Orthorhombic AgRu2Pt from first principles

AgRu2Pt was derived from MoRu2Pt (Cmmm; itself made from Ru by substitution) by replacing Mo by Ag.

PBE: plane-wave DFT (VASP), gave the structure
MACE-MPA-0: machine-learned potential, relaxed for itself

Computing times, on virtual CPUs of a shared server
Method | k-points | One run
PBE (VASP) | 8×8×13 | 81 s on 1 CPU
LAK (VASP) | 8×8×13 | 4.6 min on 1 CPU
MACE-MPA-0 | n/a | under 1 s on 1 CPU
One run is the wall time to compute the 4-atom cell from scratch, at fixed geometry with those k-points, plus any analysis of its bands, orbitals and charges, which differs between methods.

A machine-learned potential finds that this structure, once disturbed, distorts and gains at least 16 meV per atom. The plasma energy is the unscreened one, from the bands' slopes on the Fermi surface, which was sampled on a fine grid of its own, and not on the k-mesh. It is not the plasmon's energy, which is shifted by transitions between bands. Among metals that have been measured, Drude fits to optical data mostly come within 10% of such values for simple and noble metals. They are up to about 40% lower for transition metals and their compounds, and lower still for strongly correlated ones. The mean over directions is a root mean square. Spin-orbit coupling can matter with Pt: in tests on metals with 5d elements, it lowered the plasma energy by 5% typically and 17% at most. The product ρλ of resistivity and mean free path follows from the Fermi surface alone, which was sampled on a fine grid of its own, and not on the k-mesh. It assumes one mean free path λ for all electrons, and gives neither ρ nor λ by itself. The smaller it is, the less resistivity a thin film's or wire's surfaces add. As a guide to real films it is rough: among metals that have been measured, fits to resistivity against thickness match it for some, and are larger for most, at times tenfold. The mean over directions is a harmonic one. Spin-orbit coupling can matter with Pt: in tests on W and Pt, it raised ρλ by 10 to 25%.

Method | Formation energy (eV/atom) | Volume per atom (Å³) | Drude plasma energy (mean over directions), in eV | Resistivity times mean free path, ρλ (mean over directions), in 10⁻¹⁶ Ω m²
PBE | 0.400 | 15.05 | 6.27 | 5.47
MACE-MPA-0 | 0.394 | 14.94 | n/a | n/a

It has no band gap in PBE, and the states at the Fermi level are mainly Ru d.

At 0 K, MACE-MPA-0 finds it unstable, with imaginary vibration at the zone centre (down to 51i cm⁻¹). In PBE it is unstable against its elements.

The crystal is orthorhombic (Cmmm). Its primitive cell in JSON:
{"lattice_angstrom": [[2.731, -4.0778, 0.0], [2.731, 4.0778, 0.0], [0.0, 0.0, 2.7021]], "species": ["Ag", "Ru", "Ru", "Pt"], "fractional": [[0.0, 0.0, 0.0], [0.0, 0.5, 0.5], [0.5, 0.0, 0.5], [0.5, 0.5, 0.0]]}